Relaxed structures: Mn3GaN

In Mn3GaN, every N atom was replaced by C or P. Each began in the structure of Mn3GaN, and the atoms and the lattice relaxed within its symmetry.

Mn3GaC (Pm-3m), held on the lattice of Mn3GaN, spin-polarized, relaxed in PBE:
{"group": "Pm-3m", "cell": {"a": 3.769}, "sites": [["C", "1b", 0.5, 0.5, 0.5], ["Ga", "1a", 0, 0, 0], ["Mn", "3c", 0, 0.5, 0.5]]}
